Relaxed structures: Rb2CoI4

One point defect at a time was put into Rb2CoI4: Co interstitial; I interstitial. The perfect cell has 28 atoms. Its lattice was held, and the atoms relaxed.

A neutral Co interstitial in Rb2CoI4 (P21/m), 28-atom cell, spin-polarized, relaxed in r2SCAN:
29
Lattice="-4.1894 0 -9.827 7.708 8.1658 0.0189 7.708 -8.1658 0.0189" pbc="T T T"
Rb 4.733 1.863 -9.515
Rb 5.091 -5.812 -9.288
I 6.207 -1.907 -9.307
I -1.254 -2.331 -9.126
Co 7.798 3.774 -8.329
Co 9.091 1.826 -7.717
Co 1.287 2.036 -7.623
I 2.488 -3.968 -7.246
I 10.664 -0.064 -7.101
I 2.831 4.062 -7.083
I 2.782 -0.018 -7.001
I 6.793 2.17 -6.466
I 6.844 -6.06 -6.131
Rb 7.68 -2.195 -5.719
Rb -0.009 -1.635 -5.316
Rb 11.423 2.233 -4.106
Rb 3.735 2.041 -3.982
I 4.6 -2.156 -3.561
I 4.571 6.038 -3.457
I 8.686 0.027 -2.87
I 8.596 -4.074 -2.6
I 8.593 4.068 -2.603
I 1.085 0.013 -2.201
Co 10.087 -2.018 -2.085
Co 2.537 -2.168 -1.985
Rb 6.455 -1.714 -0.474
I 12.664 2.113 -0.465
I 5.144 1.974 -0.412
Rb 6.409 5.996 -0.324

A neutral Co interstitial in Rb2CoI4 (P21/m), 28-atom cell, spin-polarized, relaxed in PBEsol:
29
Lattice="-4.037 0 -9.6834 7.4892 7.9372 -0.0077 7.4892 -7.9372 -0.0077" pbc="T T T"
Rb 4.724 1.802 -9.404
Rb 4.946 -5.629 -9.191
I 5.978 -1.854 -9.248
I -1.217 -2.31 -9.009
Co 7.643 3.67 -8.231
Co 8.915 1.773 -7.616
Co 1.332 1.973 -7.526
I 2.487 -3.833 -7.1
I 10.463 -0.095 -7.025
I 2.804 3.969 -6.998
I 2.786 -0.017 -6.903
I 6.675 2.142 -6.377
I 6.718 -5.893 -6.096
Rb 7.445 -2.082 -5.699
Rb 0.004 -1.65 -5.311
Rb 11.117 2.102 -4.078
Rb 3.698 2.028 -3.936
I 4.364 -2.094 -3.517
I 4.405 5.925 -3.457
I 8.347 0.044 -2.873
I 8.321 -3.981 -2.663
I 8.312 3.949 -2.601
I 1.068 0.017 -2.228
Co 9.748 -1.949 -2.12
Co 2.414 -2.128 -1.884
Rb 6.258 -1.76 -0.486
I 12.423 2.088 -0.466
I 5.022 1.905 -0.382
Rb 6.146 5.887 -0.342

A neutral I interstitial in Rb2CoI4 (P21/m), 28-atom cell, spin-polarized, relaxed in r2SCAN:
29
Lattice="-4.1894 0 -9.827 7.708 8.1658 0.0189 7.708 -8.1658 0.0189" pbc="T T T"
I 5.931 -1.078 -9.408
Rb 4.841 2.357 -9.389
Rb 4.9 -6.469 -9.232
I -1.622 -2.071 -9.226
I 7.341 -3.945 -8.574
Co 1.101 2.142 -7.668
Co 8.96 2.201 -7.628
I 2.861 -4.029 -7.002
I 10.165 0.015 -6.947
I 2.612 0.142 -6.906
I 2.793 3.997 -6.814
I 6.755 2.419 -6.31
I -0.94 1.588 -6.071
Rb -0.162 -2.049 -5.672
Rb 7.537 -2.279 -5.443
Rb 11.394 2.12 -3.959
Rb 3.922 1.992 -3.876
I 12.177 -1.67 -3.399
I 4.472 -2.116 -3.344
I 8.356 0.169 -2.92
I 0.941 0.091 -2.644
I 8.439 4.179 -2.627
I 8.826 -3.996 -2.375
Co 9.944 -1.681 -2.099
Co 2.273 -2.015 -1.985
I 5.286 1.398 -0.383
I 12.863 2.257 -0.392
Rb 6.31 6.41 -0.291
Rb 6.371 -2.118 -0.217

A neutral I interstitial in Rb2CoI4 (P21/m), 28-atom cell, spin-polarized, relaxed in PBEsol:
29
Lattice="-4.037 0 -9.6834 7.4892 7.9372 -0.0077 7.4892 -7.9372 -0.0077" pbc="T T T"
I 5.761 -0.999 -9.41
Rb 4.755 2.352 -9.259
Rb 4.795 -6.282 -9.157
I -1.604 -1.98 -9.117
I 7.23 -3.88 -8.499
Co 1.123 2.104 -7.577
Co 8.805 2.136 -7.515
I 9.965 -0.012 -6.852
I 2.882 -3.908 -6.848
I 2.589 0.149 -6.776
I 2.752 3.845 -6.635
I 6.627 2.328 -6.252
I -0.838 1.498 -6.034
Rb -0.115 -2.028 -5.618
Rb 7.259 -2.209 -5.461
Rb 11.076 2.056 -3.892
Rb 3.893 1.884 -3.763
I 11.779 -1.612 -3.473
I 4.312 -2.039 -3.264
I 8.023 0.19 -2.997
I 0.858 0.118 -2.662
I 8.131 4.057 -2.62
I 8.557 -3.894 -2.433
Co 9.601 -1.598 -2.173
Co 2.142 -1.943 -1.962
I 12.569 2.201 -0.371
I 5.27 1.289 -0.316
Rb 6.038 6.33 -0.349
Rb 6.224 -2.135 -0.2
